Relaxed structures from a DFT study of interstitial Cr in C (Fd-3m)

They can include metastable forms and reference structures, such as a clean host or a free molecule. Learned potentials proposed many of the starting structures, and made any amorphous part.

A periodic cell (C128Cr, charge -1, net moment 1 μB), relaxed in r2SCAN with forces of up to 0.14 eV/Å left:
129
Lattice="7.1195 -7.1195 0 7.1195 0 7.1195 0 -7.1195 7.1195" pbc="T T T"
C 4.907 -3.999 1.337
C 3.122 -2.238 1.323
C 1.352 -0.456 1.348
C 6.712 -5.776 1.373
C 7.565 -8.465 2.23
C 5.794 -6.675 2.236
C 4.011 -4.893 2.222
C 2.226 -3.124 2.222
C 6.676 -7.568 3.119
C 4.898 -5.785 3.115
C 8.435 -5.785 3.097
C 3.117 -4.011 3.114
C 6.671 -3.999 3.115
C 1.327 -2.241 3.118
C 4.892 -2.24 3.095
C 3.05 -0.475 3.057
C 7.568 -10.233 4.008
C 9.311 -8.481 3.995
C 5.78 -8.45 4.002
C 4.005 -6.671 4.005
C 7.555 -6.676 4.004
C 2.226 -4.893 4.011
C 5.781 -4.892 4.004
C 3.998 -3.122 4.001
C 4.729 -0.591 4.772
C 6.675 -9.341 4.894
C 4.894 -7.562 4.894
C 8.438 -7.574 4.895
C 3.119 -5.785 4.898
C 6.67 -5.784 4.893
C 10.09 -5.784 4.874
C 1.346 -3.999 4.906
C 4.893 -4.005 4.893
C 8.435 -3.997 4.883
C 3.094 -2.247 4.899
C 6.663 -2.222 4.894
C 7.625 -11.987 5.827
C 5.777 -10.223 5.772
C 9.339 -10.236 5.784
C 4.002 -8.45 5.782
C 7.555 -8.452 5.784
C 11.105 -8.483 5.788
C 2.238 -6.677 5.796
C 5.78 -6.672 5.784
C 9.307 -6.674 5.796
C 4.004 -4.893 5.784
C 7.556 -4.893 5.782
C 5.779 -3.114 5.782
C 6.689 -11.109 6.684
C 4.895 -9.341 6.673
C 8.457 -9.333 6.675
C 3.123 -7.567 6.677
C 6.671 -7.561 6.676
C 10.251 -7.552 6.67
C 1.379 -5.777 6.712
C 4.894 -5.782 6.673
C 8.443 -5.787 6.681
C 3.117 -4.001 6.675
C 6.673 -4.005 6.67
C 10.213 -3.988 6.667
C 4.894 -2.228 6.674
C 8.461 -2.239 6.671
C 6.755 -0.555 6.752
C 12.26 -5.886 6.851
C 7.615 -13.817 7.615
C 5.83 -11.989 7.619
C 9.357 -12.011 7.575
C 4.008 -10.24 7.557
C 7.565 -10.214 7.568
C 11.122 -10.224 7.554
C 2.231 -8.466 7.563
C 12.918 -8.489 7.586
C 5.778 -8.447 7.565
C 9.347 -8.437 7.563
C 4.004 -6.673 7.563
C 7.561 -6.667 7.564
C 11.183 -6.686 7.576
C 5.782 -4.889 7.557
C 9.349 -4.901 7.558
C 7.569 -3.127 7.566
C 10.233 -9.332 8.449
C 3.107 -5.782 8.444
C 6.685 -5.782 8.444
C 10.26 -5.784 8.444
C 4.884 -3.987 8.43
C 8.454 -11.115 8.455
C 6.672 -9.331 8.459
C 4.893 -7.557 8.454
C 8.454 -7.553 8.458
C 12.026 -7.582 8.47
C 8.464 -4.017 8.453
C 6.677 -2.237 8.458
C 9.326 -13.8 9.328
C 11.089 -12 9.3
C 5.777 -10.233 9.339
C 9.33 -10.22 9.337
C 12.905 -10.212 9.324
C 3.994 -8.467 9.322
C 11.126 -8.445 9.341
C 9.348 -6.666 9.345
C 5.79 -6.645 9.327
C 7.572 -4.896 9.344
C 7.568 -12.011 9.355
C 7.552 -8.434 9.354
C 4.943 -5.662 10.088
C 10.211 -11.114 10.212
C 8.444 -9.33 10.235
C 12.005 -9.32 10.215
C 10.235 -7.557 10.232
C 6.704 -3.967 10.21
C 6.657 -7.541 10.259
C 8.454 -5.785 10.253
C 12.802 -11.832 10.901
C 10.932 -13.991 11.13
C 9.293 -12.019 11.084
C 7.548 -10.225 11.122
C 11.086 -10.175 11.085
C 5.748 -8.468 11.107
C 9.343 -8.448 11.127
C 7.586 -6.69 11.181
C 11.973 -10.992 11.944
C 10.219 -9.324 12.003
C 8.476 -7.585 12.023
Cr 12.108 -12.958 12.071
C 6.873 -5.893 12.246
C 10.903 -11.868 12.764
C 9.325 -10.22 12.9
C 7.585 -8.49 12.916
C 13.225 -13.753 13.212
